Relaxed structures: Ba3CaCo2O8

In Ba3CaCo2O8, every Co atom was replaced by Rh or Ir. Each began in the structure of Ba3CaCo2O8, and the atoms and the lattice relaxed within its symmetry.

Ba3CaCo2O8 (P-3m1), spin-polarized, not the ground state, unstable to distortion according to a learned potential, relaxed in PBEsol (VASP):
{"group": "P-3m1", "cell": {"a": 5.859, "c": 7.463}, "sites": [["Ba", "1a", 0, 0, 0], ["Ba", "2d", "1/3", "2/3", 0.3471], ["Ca", "1b", 0, 0, 0.5], ["Co", "2d", "1/3", "2/3", 0.7891], ["O", "2d", "1/3", "2/3", 0.0227], ["O", "6i", 0.1708, 0.3416, 0.693]]}

Ba3CaRh2O8 (P-3m1), spin-polarized, unstable to distortion according to a learned potential, relaxed in PBEsol (VASP):
{"group": "P-3m1", "cell": {"a": 5.758, "c": 7.792}, "sites": [["Ba", "1a", 0, 0, 0], ["Ba", "2d", "1/3", "2/3", 0.3732], ["Ca", "1b", 0, 0, 0.5], ["O", "2d", "1/3", "2/3", 0.0508], ["O", "6i", 0.1772, 0.3544, 0.6761], ["Rh", "2d", "1/3", "2/3", 0.8181]]}

Ba3CaIr2O8 (P-3m1), spin-polarized, unstable to distortion according to a learned potential, relaxed in PBEsol (VASP) (doubtful):
{"group": "P-3m1", "cell": {"a": 5.757, "c": 7.862}, "sites": [["Ba", "1a", 0, 0, 0], ["Ba", "2d", "1/3", "2/3", 0.3759], ["Ca", "1b", 0, 0, 0.5], ["Ir", "2d", "1/3", "2/3", 0.8248], ["O", "2d", "1/3", "2/3", 0.0529], ["O", "6i", 0.1801, 0.3602, 0.6707]]}

Ba3CaIr2O8 (P-3m1), held on the lattice of Ba3CaCo2O8, relaxed in r2SCAN (VASP):
{"group": "P-3m1", "cell": {"a": 5.908, "c": 7.524}, "sites": [["Ba", "1a", 0, 0, 0], ["Ba", "2d", "1/3", "2/3", 0.3861], ["Ca", "1b", 0, 0, 0.5], ["Ir", "2d", "1/3", "2/3", 0.8308], ["O", "2d", "1/3", "2/3", 0.0674], ["O", "6i", 0.1794, 0.3588, 0.6763]]}

Ba3CaIr2O8 (P-3m1), held on the lattice of Ba3CaCo2O8, relaxed in PBEsol (VASP):
{"group": "P-3m1", "cell": {"a": 5.859, "c": 7.463}, "sites": [["Ba", "1a", 0, 0, 0], ["Ba", "2d", "1/3", "2/3", 0.3882], ["Ca", "1b", 0, 0, 0.5], ["Ir", "2d", "1/3", "2/3", 0.8329], ["O", "2d", "1/3", "2/3", 0.0701], ["O", "6i", 0.1795, 0.359, 0.676]]}
